Relaxed structures: SrTaF7

Films of SrTaF7 with (010) faces were cut to different thicknesses. Each has the bulk's composition, and bare surfaces. The in-plane lattice was held at the bulk's, and all atoms relaxed.

SrTaF7 (P21/m), relaxed in HSE06:
{"group": "P2_1/m", "cell": {"a": 4.936, "b": 7.27, "c": 6.774, "beta": 94.45}, "sites": [["F", "2e", 0.1841, 0.75, 0.9553], ["F", "2e", 0.3374, 0.25, 0.9575], ["F", "2e", 0.4133, 0.25, 0.494], ["F", "4f", 0.196, 0.5787, 0.6412], ["F", "4f", 0.3268, 0.0262, 0.2198], ["Sr", "2e", 0.0283, 0.75, 0.3153], ["Ta", "2e", 0.4689, 0.75, 0.7785]]}

SrTaF7 (P21/m), relaxed in r2SCAN+rVV10+SOC:
{"group": "P2_1/m", "cell": {"a": 4.825, "b": 7.18, "c": 6.671, "beta": 94.25}, "sites": [["F", "2e", 0.1572, 0.75, 0.9532], ["F", "2e", 0.3588, 0.25, 0.9425], ["F", "2e", 0.4154, 0.25, 0.4941], ["F", "4f", 0.1917, 0.5744, 0.6411], ["F", "4f", 0.3209, 0.0267, 0.2117], ["Sr", "2e", 0.0333, 0.75, 0.3175], ["Ta", "2e", 0.4628, 0.75, 0.784]]}

The (010) surface of SrTaF7 (P21/m), 3.6 Å film, relaxed in HSE06:
9
Lattice="6.7739 -0.0009 0 -0.3821 4.9212 0 0 0 16.2445" pbc="T T F"
F 5.174 3.257 6.536
F 4.052 1.056 6.915
Sr 2.165 0.086 8.122
F 6.346 0.793 8.122
Ta 5.099 2.277 8.122
F 0.238 3.072 8.122
F 3.219 3.103 8.122
F 4.052 1.056 9.33
F 5.174 3.257 9.708

The (010) surface of SrTaF7 (P21/m), 3.6 Å film, relaxed in PBEsol:
9
Lattice="6.7091 0 0 -0.3778 4.8746 0 0 0 16.2445" pbc="T T F"
F 5.112 3.253 6.542
F 4.021 1.027 6.906
Sr 2.148 0.111 8.122
F 6.306 0.768 8.122
Ta 5.055 2.256 8.122
F 0.256 3.045 8.122
F 3.151 3.051 8.122
F 4.021 1.027 9.338
F 5.112 3.253 9.703

The (010) surface of SrTaF7 (P21/m), 3.6 Å film, relaxed in r2SCAN:
9
Lattice="6.7181 0.0088 0 -0.3719 4.8601 0 0 0 16.2445" pbc="T T F"
F 5.154 3.255 6.546
F 4.015 1.046 6.905
Sr 2.105 0.144 8.122
F 6.276 0.731 8.122
Ta 5.063 2.255 8.122
F 0.289 2.975 8.122
F 3.183 3.081 8.122
F 4.015 1.046 9.34
F 5.154 3.255 9.698

The (010) surface of SrTaF7 (P21/m), 3.6 Å film, relaxed in r2SCAN+rVV10+SOC:
9
Lattice="6.6696 0.0128 0 -0.3663 4.8108 0 0 0 16.2445" pbc="T T F"
F 5.195 3.208 6.537
F 3.923 1.076 6.905
Sr 2.02 0.179 8.122
F 6.156 0.651 8.122
Ta 5.023 2.234 8.122
F 0.355 2.842 8.122
F 3.217 3.157 8.122
F 3.923 1.076 9.34
F 5.195 3.208 9.708

The (010) surface of SrTaF7 (P21/m), 7.2 Å film, relaxed in HSE06:
18
Lattice="6.7739 -0.0009 0 -0.3821 4.9212 0 0 0 19.8528" pbc="T T F"
F 5.083 3.144 6.272
F 3.974 1.011 6.976
F 6.342 0.867 7.873
Ta 5.081 2.331 7.935
F 0.116 3.191 7.907
F 3.258 3.121 8.045
Sr 2.065 0.132 8.362
F 4.289 1.081 9.375
F 5.177 3.386 9.577
F 1.215 1.535 10.276
F 2.103 3.84 10.477
Sr 4.326 4.789 11.491
F 3.134 1.799 11.808
F 6.275 1.73 11.946
Ta 1.311 2.589 11.918
F 0.05 4.053 11.98
F 2.417 3.91 12.877
F 1.309 1.777 13.581

The (010) surface of SrTaF7 (P21/m), 7.2 Å film, relaxed in PBEsol:
18
Lattice="6.7091 0 0 -0.3778 4.8746 0 0 0 19.8528" pbc="T T F"
F 5.043 3.137 6.287
F 3.94 0.988 6.974
F 6.295 0.82 7.875
Ta 5.05 2.303 7.945
F 0.163 3.138 7.911
F 3.22 3.087 8.068
Sr 2.056 0.15 8.375
F 4.246 1.05 9.385
F 5.157 3.356 9.589
F 1.174 1.519 10.264
F 2.086 3.824 10.468
Sr 4.275 4.725 11.478
F 3.111 1.788 11.785
F 6.168 1.737 11.942
Ta 1.282 2.571 11.908
F 0.036 4.054 11.978
F 2.392 3.887 12.879
F 1.288 1.738 13.566

The (010) surface of SrTaF7 (P21/m), 7.2 Å film, relaxed in r2SCAN:
18
Lattice="6.7181 0.0088 0 -0.3719 4.8601 0 0 0 19.8528" pbc="T T F"
F 5.077 3.159 6.314
F 3.975 0.993 6.962
F 6.303 0.782 7.877
F 0.209 3.074 7.915
Ta 5.084 2.29 7.952
F 3.252 3.071 8.089
Sr 2.058 0.173 8.356
F 4.268 1.046 9.384
F 5.207 3.347 9.589
F 1.139 1.522 10.263
F 2.078 3.823 10.468
Sr 4.288 4.696 11.497
F 3.094 1.798 11.764
F 6.137 1.795 11.938
Ta 1.262 2.579 11.901
F 0.043 4.087 11.976
F 2.371 3.876 12.891
F 1.27 1.709 13.539

The (010) surface of SrTaF7 (P21/m), 7.2 Å film, relaxed in r2SCAN+rVV10+SOC:
18
Lattice="6.6696 0.0128 0 -0.3663 4.8108 0 0 0 19.8528" pbc="T T F"
F 5.079 3.16 6.335
F 3.949 1.004 6.965
F 6.261 0.73 7.866
F 0.282 2.994 7.91
Ta 5.085 2.271 7.96
F 3.268 3.072 8.125
Sr 2.045 0.203 8.361
F 4.258 1.039 9.392
F 5.247 3.325 9.593
F 1.057 1.499 10.26
F 2.045 3.785 10.461
Sr 4.258 4.621 11.492
F 3.036 1.752 11.728
F 6.022 1.829 11.943
Ta 1.219 2.553 11.893
F 0.043 4.093 11.986
F 2.354 3.819 12.888
F 1.225 1.664 13.517

The (010) surface of SrTaF7 (P21/m), 10.8 Å film, relaxed in HSE06:
27
Lattice="6.7739 -0.0009 0 -0.3821 4.9212 0 0 0 23.4611" pbc="T T F"
F 5.08 3.161 6.349
F 4.063 0.952 6.967
F 6.413 0.896 7.864
Ta 5.096 2.301 7.992
F 3.202 2.984 8.044
F 0.099 3.226 8.012
Sr 2.153 0.102 8.26
F 4.343 1.019 9.393
F 5.077 3.375 9.605
F 1.309 1.616 10.091
F 2.144 3.94 10.497
F 6.327 1.704 11.731
F 3.135 1.971 11.731
Ta 1.281 2.607 11.731
F 0.016 4.053 11.731
Sr 4.324 4.757 11.731
F 2.144 3.94 12.964
F 1.309 1.616 13.371
F 5.077 3.375 13.856
F 4.343 1.019 14.068
Sr 2.153 0.102 15.201
F 3.202 2.984 15.417
F 0.099 3.226 15.449
Ta 5.096 2.301 15.469
F 6.413 0.896 15.597
F 4.063 0.952 16.494
F 5.08 3.161 17.112

The (010) surface of SrTaF7 (P21/m), 10.8 Å film, relaxed in PBEsol:
27
Lattice="6.7091 0 0 -0.3778 4.8746 0 0 0 23.4611" pbc="T T F"
F 5.027 3.155 6.379
F 4.037 0.921 6.977
F 6.37 0.859 7.887
Ta 5.058 2.274 8.016
F 0.132 3.187 8.032
F 3.147 2.932 8.074
Sr 2.147 0.12 8.284
F 4.295 0.99 9.418
F 5.036 3.354 9.627
F 1.273 1.595 10.094
F 2.132 3.921 10.494
F 6.213 1.725 11.731
F 3.111 1.956 11.731
Ta 1.251 2.595 11.731
F 0.01 4.068 11.731
Sr 4.267 4.704 11.731
F 2.132 3.921 12.967
F 1.273 1.595 13.367
F 5.036 3.354 13.834
F 4.295 0.99 14.043
Sr 2.147 0.12 15.177
Ta 5.058 2.274 15.445
F 3.147 2.932 15.387
F 0.132 3.187 15.429
F 6.37 0.859 15.574
F 4.037 0.921 16.484
F 5.027 3.155 17.082

The (010) surface of SrTaF7 (P21/m), 10.8 Å film, relaxed in r2SCAN:
27
Lattice="6.7181 0.0088 0 -0.3719 4.8601 0 0 0 23.4611" pbc="T T F"
F 5.046 3.174 6.397
F 4.064 0.926 6.965
F 6.371 0.828 7.899
Ta 5.08 2.266 8.017
F 0.163 3.135 8.026
F 3.166 2.92 8.085
Sr 2.138 0.141 8.269
F 4.305 0.994 9.418
F 5.072 3.355 9.62
F 1.246 1.59 10.104
F 2.128 3.911 10.487
F 6.187 1.78 11.731
F 3.093 1.951 11.731
Ta 1.235 2.605 11.731
F 0.022 4.103 11.731
Sr 4.276 4.69 11.731
F 2.128 3.911 12.974
F 1.246 1.59 13.357
F 5.072 3.355 13.841
F 4.305 0.994 14.043
Sr 2.138 0.141 15.192
Ta 5.08 2.266 15.444
F 3.166 2.92 15.376
F 0.163 3.135 15.435
F 6.371 0.828 15.562
F 4.064 0.926 16.496
F 5.046 3.174 17.064

The (010) surface of SrTaF7 (P21/m), 10.8 Å film, relaxed in r2SCAN+rVV10+SOC:
27
Lattice="6.6696 0.0128 0 -0.3663 4.8108 0 0 0 23.4611" pbc="T T F"
F 5.02 3.167 6.422
F 4.039 0.916 6.971
F 6.323 0.78 7.914
Ta 5.059 2.241 8.03
F 0.206 3.067 8.024
F 3.148 2.892 8.113
Sr 2.119 0.161 8.278
F 4.275 0.983 9.434
F 5.072 3.336 9.624
F 1.198 1.567 10.113
F 2.109 3.877 10.484
F 6.088 1.81 11.731
F 3.054 1.923 11.731
Ta 1.2 2.59 11.731
F 0.022 4.112 11.731
Sr 4.238 4.633 11.731
F 2.109 3.877 12.977
F 1.198 1.567 13.348
F 5.072 3.336 13.837
F 4.275 0.983 14.027
Sr 2.119 0.161 15.183
F 3.148 2.892 15.348
Ta 5.059 2.241 15.431
F 0.206 3.067 15.437
F 6.323 0.78 15.547
F 4.039 0.916 16.49
F 5.02 3.167 17.039

The (010) surface of SrTaF7 (P21/m), 14.4 Å film, relaxed in HSE06:
36
Lattice="6.7739 -0.0009 0 -0.3821 4.9212 0 0 0 27.0693" pbc="T T F"
F 5.054 3.126 6.299
F 4.032 0.927 6.95
F 6.387 0.866 7.848
Ta 5.078 2.281 7.948
F 0.085 3.197 7.946
F 3.192 2.975 8.021
Sr 2.119 0.082 8.269
F 4.325 1.006 9.367
F 5.083 3.353 9.562
F 1.285 1.605 10.115
F 2.148 3.925 10.495
Sr 4.298 4.756 11.626
F 3.166 1.982 11.702
F 0 4.003 11.675
F 6.352 1.653 11.832
Ta 1.296 2.591 11.769
F 2.116 3.934 12.974
F 1.399 1.579 13.388
F 4.993 3.341 13.681
F 4.276 0.987 14.095
F 0.04 3.267 15.237
Ta 5.096 2.33 15.301
Sr 2.093 0.164 15.443
F 6.392 0.917 15.395
F 3.226 2.938 15.367
F 4.244 0.995 16.574
F 5.107 3.315 16.954
F 1.309 1.567 17.507
F 2.067 3.915 17.702
Sr 4.273 4.838 18.8
F 3.2 1.945 19.048
F 6.306 1.724 19.123
Ta 1.314 2.64 19.121
F 0.004 4.054 19.221
F 2.36 3.994 20.12
F 1.338 1.795 20.77

The (010) surface of SrTaF7 (P21/m), 14.4 Å film, relaxed in PBEsol:
36
Lattice="6.7091 0 0 -0.3778 4.8746 0 0 0 27.0693" pbc="T T F"
F 5.002 3.114 6.344
F 4.003 0.892 6.971
F 6.342 0.82 7.885
Ta 5.039 2.247 7.986
F 0.119 3.148 7.98
F 3.139 2.921 8.066
Sr 2.11 0.096 8.304
F 4.275 0.968 9.403
F 5.044 3.321 9.602
F 1.253 1.581 10.133
F 2.127 3.906 10.502
Sr 4.24 4.703 11.643
F 3.152 1.975 11.708
F -0.009 4.009 11.695
Ta 1.271 2.575 11.782
F 6.248 1.662 11.852
F 2.108 3.913 12.992
F 1.381 1.548 13.394
F 4.95 3.326 13.676
F 4.223 0.962 14.078
F 0.084 3.213 15.217
Ta 5.06 2.3 15.287
Sr 2.092 0.172 15.426
F 6.34 0.866 15.374
F 3.179 2.9 15.361
F 4.204 0.968 16.567
F 5.078 3.294 16.936
F 1.287 1.554 17.468
F 2.057 3.907 17.667
Sr 4.221 4.779 18.765
F 3.192 1.953 19.003
F 6.212 1.726 19.089
Ta 1.292 2.627 19.083
F -0.011 4.054 19.184
F 2.328 3.982 20.098
F 1.329 1.76 20.726

The (010) surface of SrTaF7 (P21/m), 14.4 Å film, relaxed in r2SCAN:
36
Lattice="6.7181 0.0088 0 -0.3719 4.8601 0 0 0 27.0693" pbc="T T F"
F 5.02 3.158 6.371
F 4.026 0.922 6.959
F 6.343 0.805 7.89
Ta 5.063 2.256 7.993
F 0.153 3.111 7.978
F 3.164 2.93 8.092
Sr 2.103 0.134 8.289
F 4.287 0.981 9.401
F 5.091 3.327 9.609
F 1.232 1.595 10.137
F 2.114 3.921 10.503
F 3.144 1.994 11.699
F 0.004 4.052 11.727
Sr 4.251 4.698 11.656
F 6.228 1.723 11.848
Ta 1.26 2.594 11.782
F 2.116 3.904 13.009
F 1.37 1.538 13.371
F 4.976 3.331 13.698
F 4.231 0.965 14.06
F 0.118 3.146 15.221
F 6.342 0.817 15.342
Ta 5.087 2.275 15.288
Sr 2.095 0.171 15.413
F 3.203 2.875 15.371
F 4.233 0.948 16.566
F 5.115 3.274 16.932
F 1.255 1.542 17.461
F 2.059 3.888 17.669
Sr 4.243 4.735 18.78
F 3.183 1.939 18.978
F 6.193 1.758 19.091
Ta 1.283 2.613 19.076
F 0.003 4.064 19.179
F 2.32 3.947 20.111
F 1.327 1.711 20.698

The (010) surface of SrTaF7 (P21/m), 14.4 Å film, relaxed in r2SCAN+rVV10+SOC:
36
Lattice="6.6696 0.0128 0 -0.3663 4.8108 0 0 0 27.0693" pbc="T T F"
F 5.012 3.188 6.422
F 4.017 0.948 6.973
F 6.316 0.773 7.906
Ta 5.07 2.252 8.022
F 0.227 3.057 7.983
F 3.179 2.934 8.158
Sr 2.105 0.18 8.31
F 4.287 0.978 9.421
F 5.139 3.311 9.642
F 1.181 1.591 10.155
F 2.084 3.914 10.518
F 3.125 1.988 11.677
Sr 4.224 4.651 11.668
Ta 1.241 2.587 11.797
F 0.014 4.069 11.789
F 6.146 1.758 11.882
F 2.128 3.862 13.033
F 1.37 1.497 13.355
F 4.933 3.326 13.714
F 4.176 0.962 14.037
F 0.157 3.066 15.188
F 6.289 0.755 15.281
Ta 5.062 2.236 15.273
Sr 2.079 0.173 15.401
F 3.178 2.836 15.392
F 4.219 0.91 16.552
F 5.122 3.233 16.915
F 1.164 1.513 17.428
F 2.016 3.845 17.648
Sr 4.199 4.644 18.759
F 3.125 1.89 18.911
Ta 1.233 2.571 19.047
F 6.076 1.766 19.086
F -0.013 4.05 19.163
F 2.286 3.876 20.096
F 1.291 1.636 20.647
